Relaxed structures: YScIn2N4

In YScIn2N4, a fraction x of the In atoms was replaced by Al. Every composition used one cell of 8 atoms with 2 of these sites, and the atoms and the lattice relaxed.

YScIn2N4 (Pmm2), relaxed in PBEsol (VASP):
{"group": "Pmm2", "cell": {"a": 3.319, "b": 4.695, "c": 6.503}, "sites": [["In", "1a", 0, 0, 0.0004], ["In", "1d", 0.5, 0.5, 0.2585], ["N", "1b", 0, 0.5, 0.0123], ["N", "1b", 0, 0.5, 0.5036], ["N", "1c", 0.5, 0, 0.2507], ["N", "1c", 0.5, 0, 0.7273], ["Sc", "1a", 0, 0, 0.4928], ["Y", "1d", 0.5, 0.5, 0.7544]]}

YScIn2N4 (Pmm2), relaxed in LDA (GPAW):
{"group": "Pmm2", "cell": {"a": 3.286, "b": 4.643, "c": 6.427}, "sites": [["In", "1a", 0, 0, 0.9999], ["In", "1d", 0.5, 0.5, 0.2594], ["N", "1b", 0, 0.5, 0.0133], ["N", "1b", 0, 0.5, 0.5038], ["N", "1c", 0.5, 0, 0.25], ["N", "1c", 0.5, 0, 0.7264], ["Sc", "1a", 0, 0, 0.4922], ["Y", "1d", 0.5, 0.5, 0.7551]]}

YScAlInN4 (Pmm2), unstable to distortion according to a learned potential, relaxed in PBEsol (VASP):
{"group": "Pmm2", "cell": {"a": 3.234, "b": 4.594, "c": 6.369}, "sites": [["Al", "1a", 0, 0, 0.011], ["In", "1d", 0.5, 0.5, 0.2549], ["N", "1b", 0, 0.5, 0.012], ["N", "1b", 0, 0.5, 0.5024], ["N", "1c", 0.5, 0, 0.2159], ["N", "1c", 0.5, 0, 0.7411], ["Sc", "1a", 0, 0, 0.4997], ["Y", "1d", 0.5, 0.5, 0.763]]}

YScAlInN4 (Pmm2), unstable to distortion according to a learned potential, relaxed in LDA (GPAW):
{"group": "Pmm2", "cell": {"a": 3.202, "b": 4.551, "c": 6.295}, "sites": [["Al", "1a", 0, 0, 0.0097], ["In", "1d", 0.5, 0.5, 0.2554], ["N", "1b", 0, 0.5, 0.0126], ["N", "1b", 0, 0.5, 0.5024], ["N", "1c", 0.5, 0, 0.2175], ["N", "1c", 0.5, 0, 0.7413], ["Sc", "1a", 0, 0, 0.4982], ["Y", "1d", 0.5, 0.5, 0.7629]]}

YScAl2N4 (Pmm2), unstable to distortion according to a learned potential, relaxed in PBEsol (VASP):
{"group": "Pmm2", "cell": {"a": 3.058, "b": 4.542, "c": 6.142}, "sites": [["Al", "1a", 0, 0, 0.0072], ["Al", "1d", 0.5, 0.5, 0.2503], ["N", "1b", 0, 0.5, 0.0353], ["N", "1b", 0, 0.5, 0.4738], ["N", "1c", 0.5, 0, 0.2291], ["N", "1c", 0.5, 0, 0.7615], ["Sc", "1a", 0, 0, 0.4817], ["Y", "1d", 0.5, 0.5, 0.7611]]}
